Relaxed structures: CsRb2BiF6

One point defect at a time was put into CsRb2BiF6: F vacancy (site 1 of 2); F vacancy (site 2 of 2); H interstitial. The perfect cell has 40 atoms. Its lattice was held, and the atoms relaxed.

A neutral F vacancy (site 1 of 2) in CsRb2BiF6 (R3), 40-atom cell, spin-polarized, relaxed in PBEsol:
39
Lattice="0 7.9251 5.7319 -6.8633 -3.9625 5.7319 6.8633 -3.9625 5.7319" pbc="T T T"
F -1.362 -2.189 3.739
F 2.684 -0.059 3.746
F -1.212 2.239 3.674
Rb 0.1 -0.01 4.559
Cs 3.404 1.967 5.828
F 0.699 -1.479 6.948
F 5.225 0.016 6.921
F 0.773 1.46 6.899
F -2.554 -4.506 6.966
F 4.308 -4.518 6.962
F -6.029 -1.499 6.962
F -2.623 4.465 6.959
F 1.75 6.04 7.002
Rb 3.377 -1.967 7.606
Rb -3.444 -2.025 7.711
Rb -0.001 3.992 7.657
Bi -0.133 0.036 8.41
F -1.32 -6.178 9.393
F -4.795 -0.291 9.446
F 2.256 -0.305 9.405
F 6.049 1.905 9.4
F -0.925 1.979 9.404
F -4.695 4.277 9.422
F 2.192 4.281 9.434
F 2.653 -4.041 9.472
F -1.33 -1.642 9.489
Rb 0.017 -3.918 10.33
Rb 3.415 1.953 10.333
Rb -3.488 1.981 10.36
Cs 3.453 -1.937 11.401
Cs -0.006 3.936 11.451
F 0.945 -2.566 12.702
F -2.634 0.513 12.687
F 1.754 2.043 12.704
Rb 0.022 -0.021 13.33
Bi 0.009 -3.988 14.144
Bi -3.404 1.977 14.164
Bi 3.436 1.982 14.158
Cs -0.027 0.012 17.164

A neutral F vacancy (site 2 of 2) in CsRb2BiF6 (R3), 40-atom cell, spin-polarized, relaxed in PBEsol:
39
Lattice="0 7.9251 5.7319 -6.8633 -3.9625 5.7319 6.8633 -3.9625 5.7319" pbc="T T T"
F -1.257 2.299 3.644
F 2.684 -0.003 3.671
F -1.4 -2.253 3.758
Rb -0.003 -0.002 4.617
Cs 0.029 -3.939 5.748
Cs -3.338 1.944 5.796
Cs 3.307 2.002 5.754
F 0.727 1.638 6.622
F -6.133 -1.488 6.903
F 5.177 0.099 6.943
F -2.522 -4.505 6.97
F 4.307 -4.526 6.988
F 0.863 -1.47 6.958
F -1.678 -0.057 7.034
F -2.634 4.463 6.984
F 1.764 6.024 6.977
Rb -3.53 -1.989 7.484
Rb 3.442 -1.989 7.683
Rb -0.001 3.968 7.692
Bi 0.076 0.037 8.443
F -4.743 -0.248 9.322
F -1.329 -6.163 9.407
F 6.02 1.906 9.403
F 2.217 4.279 9.448
F 2.636 -4.054 9.507
F -0.806 1.895 9.517
F -4.696 4.265 9.456
F 2.086 -0.355 9.567
Rb -3.41 1.972 10.346
Rb 0.049 -3.983 10.361
Rb 3.405 1.94 10.373
Cs 6.823 3.92 11.433
F 0.877 -2.546 12.65
F -2.644 0.511 12.693
F 1.743 2.039 12.717
Rb 0.004 -0.005 13.328
Bi -0.007 -3.959 14.134
Bi -3.415 1.995 14.161
Bi 3.424 1.967 14.181

A neutral H interstitial in CsRb2BiF6 (R3), 40-atom cell, spin-polarized, relaxed in PBEsol:
41
Lattice="0 7.9251 5.7319 -6.8633 -3.9625 5.7319 6.8633 -3.9625 5.7319" pbc="T T T"
F -1.234 2.097 3.48
F -1.136 -2.482 3.827
F 2.675 -0.164 3.828
Rb 0.051 -0.173 4.653
Cs -3.288 1.783 5.579
Cs 3.42 2.049 5.903
F -2.446 4.175 6.569
F 1.091 -1.912 6.782
Rb 3.951 -2.185 6.923
F -6.08 -1.544 6.944
F -1.585 -0.162 6.973
F 5.259 0.162 6.955
F 1.838 5.866 6.997
F 4.565 -4.752 7.142
F -2.415 -4.531 7.123
F 0.948 1.341 7.095
Rb 0.001 3.903 7.562
Rb -3.439 -2.056 7.72
H 1.413 -2.216 7.849
Bi -0.021 -0.048 8.564
Bi -3.244 5.713 8.608
F 1.748 -2.37 8.913
F -1.132 1.67 9.127
F 6.169 1.901 9.37
F -4.826 -0.386 9.546
F 2.281 4.187 9.469
F -4.647 4.145 9.592
F -1.387 -1.46 9.651
F -1.655 -6.189 10.047
Rb -0.027 -3.973 10.37
F 1.123 0.573 10.39
Rb -3.488 1.843 10.427
Rb 3.565 1.954 10.516
Cs 0.046 3.481 11.327
Cs -6.736 3.821 11.468
F 1.09 -2.722 12.736
F -2.364 0.518 12.813
F 1.815 2.218 13.116
Rb 0.32 -0.127 13.154
Bi 0.038 -4.04 14.177
Bi -3.371 1.914 14.246
